Relaxed structures: Cd2HgZnS4

Biaxial strain was applied to Cd2HgZnS4 in the (001) plane. Positive strain is tensile. Indices refer to the conventional cell of the ordered crystal (Pm). The atoms and the rest of the lattice relaxed, so that the only stress is the imposed one.

Cd2HgZnS4 (Pm), relaxed in LDA (SIESTA):
{"group": "Pm", "cell": {"a": 6.586, "b": 4.012, "c": 6.977, "beta": 90.02}, "sites": [["Cd", "1a", 0.0019, 0, 0.3371], ["Cd", "1a", 0.4942, 0, 0.674], ["Hg", "1b", 0.4991, 0.5, 0.1565], ["S", "1a", 0.1141, 0, 0.6842], ["S", "1a", 0.6226, 0, 0.3389], ["S", "1b", 0.1159, 0.5, 0.1498], ["S", "1b", 0.6494, 0.5, 0.8262], ["Zn", "1b", 0.0027, 0.5, 0.8333]]}

Cd2HgZnS4 (Pm), -3% biaxial strain in the (001) plane, relaxed in r2SCAN (VASP):
{"group": "Pm", "cell": {"a": 6.477, "b": 3.941, "c": 7.322, "beta": 90.03}, "sites": [["Cd", "1a", 0.0084, 0, 0.6638], ["Cd", "1a", 0.4973, 0, 0.3262], ["Hg", "1b", 0.5033, 0.5, 0.8433], ["S", "1a", 0.1083, 0, 0.3229], ["S", "1a", 0.6189, 0, 0.6513], ["S", "1b", 0.1119, 0.5, 0.8623], ["S", "1b", 0.6472, 0.5, 0.1617], ["Zn", "1b", 0.0047, 0.5, 0.1684]]}

Cd2HgZnS4 (Pm), -3% biaxial strain in the (001) plane, relaxed in PBEsol (VASP):
{"group": "Pm", "cell": {"a": 6.424, "b": 3.915, "c": 7.26, "beta": 90.01}, "sites": [["Cd", "1a", 0.0083, 0, 0.6638], ["Cd", "1a", 0.4972, 0, 0.3266], ["Hg", "1b", 0.5035, 0.5, 0.8429], ["S", "1a", 0.1082, 0, 0.3233], ["S", "1a", 0.619, 0, 0.6517], ["S", "1b", 0.1122, 0.5, 0.8614], ["S", "1b", 0.6465, 0.5, 0.1619], ["Zn", "1b", 0.0052, 0.5, 0.1684]]}

Cd2HgZnS4 (Pm), -3% biaxial strain in the (001) plane, relaxed in LDA (SIESTA):
{"group": "Pm", "cell": {"a": 6.388, "b": 3.891, "c": 7.221, "beta": 90.01}, "sites": [["Cd", "1a", 0.0078, 0, 0.3352], ["Cd", "1a", 0.4966, 0, 0.6743], ["Hg", "1b", 0.5042, 0.5, 0.1583], ["S", "1a", 0.1088, 0, 0.6743], ["S", "1a", 0.6198, 0, 0.3501], ["S", "1b", 0.1121, 0.5, 0.1393], ["S", "1b", 0.6452, 0.5, 0.8379], ["Zn", "1b", 0.0055, 0.5, 0.8306]]}

Cd2HgZnS4 (Pm), -1.5% biaxial strain in the (001) plane, relaxed in r2SCAN (VASP):
{"group": "Pm", "cell": {"a": 6.577, "b": 4.002, "c": 7.202, "beta": 90.04}, "sites": [["Cd", "1a", 0.0056, 0, 0.6637], ["Cd", "1a", 0.4957, 0, 0.3257], ["Hg", "1b", 0.501, 0.5, 0.8432], ["S", "1a", 0.1107, 0, 0.3189], ["S", "1a", 0.6206, 0, 0.656], ["S", "1b", 0.114, 0.5, 0.8581], ["S", "1b", 0.6493, 0.5, 0.1668], ["Zn", "1b", 0.0031, 0.5, 0.1676]]}

Cd2HgZnS4 (Pm), -1.5% biaxial strain in the (001) plane, relaxed in PBEsol (VASP):
{"group": "Pm", "cell": {"a": 6.523, "b": 3.975, "c": 7.14, "beta": 90.04}, "sites": [["Cd", "1a", 0.0056, 0, 0.6636], ["Cd", "1a", 0.4955, 0, 0.3261], ["Hg", "1b", 0.5012, 0.5, 0.8427], ["S", "1a", 0.1106, 0, 0.3192], ["S", "1a", 0.6208, 0, 0.6565], ["S", "1b", 0.1143, 0.5, 0.8571], ["S", "1b", 0.6484, 0.5, 0.167], ["Zn", "1b", 0.0035, 0.5, 0.1677]]}

Cd2HgZnS4 (Pm), -1.5% biaxial strain in the (001) plane, relaxed in LDA (SIESTA):
{"group": "Pm", "cell": {"a": 6.487, "b": 3.951, "c": 7.098, "beta": 90.03}, "sites": [["Cd", "1a", 0.0048, 0, 0.3365], ["Cd", "1a", 0.4954, 0, 0.6739], ["Hg", "1b", 0.5015, 0.5, 0.1571], ["S", "1a", 0.1116, 0, 0.6794], ["S", "1a", 0.6213, 0, 0.3444], ["S", "1b", 0.114, 0.5, 0.1447], ["S", "1b", 0.6474, 0.5, 0.832], ["Zn", "1b", 0.0041, 0.5, 0.832]]}

Cd2HgZnS4 (Pm), +1.5% biaxial strain in the (001) plane, relaxed in r2SCAN (VASP):
{"group": "Pm", "cell": {"a": 6.778, "b": 4.124, "c": 6.97, "beta": 90.08}, "sites": [["Cd", "1a", 0.0001, 0, 0.6632], ["Cd", "1a", 0.4936, 0, 0.325], ["Hg", "1b", 0.4966, 0.5, 0.8432], ["S", "1a", 0.1151, 0, 0.3109], ["S", "1a", 0.6232, 0, 0.6665], ["S", "1b", 0.1173, 0.5, 0.8486], ["S", "1b", 0.6533, 0.5, 0.1773], ["Zn", "1b", 0.0008, 0.5, 0.1653]]}

Cd2HgZnS4 (Pm), +1.5% biaxial strain in the (001) plane, relaxed in PBEsol (VASP):
{"group": "Pm", "cell": {"a": 6.722, "b": 4.096, "c": 6.912, "beta": 90.07}, "sites": [["Cd", "1a", 0.0004, 0, 0.6636], ["Cd", "1a", 0.4932, 0, 0.325], ["Hg", "1b", 0.4971, 0.5, 0.8423], ["S", "1a", 0.1149, 0, 0.3113], ["S", "1a", 0.6235, 0, 0.6664], ["S", "1b", 0.1179, 0.5, 0.8481], ["S", "1b", 0.6521, 0.5, 0.1772], ["Zn", "1b", 0.0009, 0.5, 0.1661]]}

Cd2HgZnS4 (Pm), +1.5% biaxial strain in the (001) plane, relaxed in LDA (SIESTA):
{"group": "Pm", "cell": {"a": 6.685, "b": 4.072, "c": 6.86, "beta": 90.02}, "sites": [["Cd", "1a", 0.4931, 0, 0.6742], ["Cd", "1a", 0.9994, 0, 0.3375], ["Hg", "1b", 0.4971, 0.5, 0.1563], ["S", "1a", 0.1163, 0, 0.6886], ["S", "1a", 0.624, 0, 0.3336], ["S", "1b", 0.1177, 0.5, 0.1548], ["S", "1b", 0.6511, 0.5, 0.8207], ["Zn", "1b", 0.0013, 0.5, 0.8343]]}

Cd2HgZnS4 (Pm), +3% biaxial strain in the (001) plane, relaxed in r2SCAN (VASP):
{"group": "Pm", "cell": {"a": 6.862, "b": 4.185, "c": 6.878, "beta": 90.05}, "sites": [["Cd", "1a", 0.324, 0, 0.4932], ["Cd", "1a", 0.6638, 0, 0.998], ["Hg", "1b", 0.8419, 0.5, 0.4945], ["S", "1a", 0.3078, 0, 0.1171], ["S", "1a", 0.671, 0, 0.6244], ["S", "1b", 0.1815, 0.5, 0.6549], ["S", "1b", 0.8447, 0.5, 0.1184], ["Zn", "1b", 0.1653, 0.5, 0.9994]]}

Cd2HgZnS4 (Pm), +3% biaxial strain in the (001) plane, relaxed in PBEsol (VASP):
{"group": "Pm", "cell": {"a": 6.802, "b": 4.157, "c": 6.821, "beta": 90.05}, "sites": [["Cd", "1a", 0.3241, 0, 0.4926], ["Cd", "1a", 0.664, 0, 0.9982], ["Hg", "1b", 0.8417, 0.5, 0.4952], ["S", "1a", 0.3078, 0, 0.1169], ["S", "1a", 0.6711, 0, 0.6244], ["S", "1b", 0.1817, 0.5, 0.6537], ["S", "1b", 0.8438, 0.5, 0.1192], ["Zn", "1b", 0.1657, 0.5, 0.9999]]}

Cd2HgZnS4 (Pm), +3% biaxial strain in the (001) plane, relaxed in LDA (SIESTA):
{"group": "Pm", "cell": {"a": 6.744, "b": 4.132, "c": 6.784, "beta": 90.01}, "sites": [["Cd", "1a", 0.3374, 0, 0.9969], ["Cd", "1a", 0.6749, 0, 0.4924], ["Hg", "1b", 0.1566, 0.5, 0.4951], ["S", "1a", 0.3284, 0, 0.6251], ["S", "1a", 0.6927, 0, 0.1183], ["S", "1b", 0.1596, 0.5, 0.1191], ["S", "1b", 0.8156, 0.5, 0.6528], ["Zn", "1b", 0.8349, 0.5, 0.0002]]}

Cd2HgZnS4 (Pm), +3% biaxial strain in the (001) plane, other dimensions held, relaxed in r2SCAN (VASP):
{"group": "Pm", "cell": {"a": 6.878, "b": 4.185, "c": 7.086, "beta": 90.05}, "sites": [["Cd", "1a", 0.0003, 0, 0.665], ["Cd", "1a", 0.4951, 0, 0.3248], ["Hg", "1b", 0.4976, 0.5, 0.8409], ["S", "1a", 0.1152, 0, 0.313], ["S", "1a", 0.6231, 0, 0.6654], ["S", "1b", 0.1172, 0.5, 0.8499], ["S", "1b", 0.6517, 0.5, 0.1751], ["Zn", "1b", 0.9997, 0.5, 0.166]]}

Cd2HgZnS4 (Pm), +3% biaxial strain in the (001) plane, other dimensions held, relaxed in PBEsol (VASP):
{"group": "Pm", "cell": {"a": 6.821, "b": 4.157, "c": 7.025, "beta": 90.06}, "sites": [["Cd", "1a", 0, 0, 0.6643], ["Cd", "1a", 0.4949, 0, 0.3258], ["Hg", "1b", 0.4979, 0.5, 0.8416], ["S", "1a", 0.1151, 0, 0.3127], ["S", "1a", 0.623, 0, 0.6664], ["S", "1b", 0.1179, 0.5, 0.8483], ["S", "1b", 0.6507, 0.5, 0.1758], ["Zn", "1b", 0.0005, 0.5, 0.1651]]}

Cd2HgZnS4 (Pm), +3% biaxial strain in the (001) plane, other dimensions held, relaxed in LDA (SIESTA):
{"group": "Pm", "cell": {"a": 6.784, "b": 4.132, "c": 6.978, "beta": 90.02}, "sites": [["Cd", "1a", 0.4948, 0, 0.6739], ["Cd", "1a", 0.9992, 0, 0.3361], ["Hg", "1b", 0.4978, 0.5, 0.1579], ["S", "1a", 0.1166, 0, 0.6865], ["S", "1a", 0.6236, 0, 0.3341], ["S", "1b", 0.1179, 0.5, 0.154], ["S", "1b", 0.6494, 0.5, 0.823], ["Zn", "1b", 0.0007, 0.5, 0.8344]]}
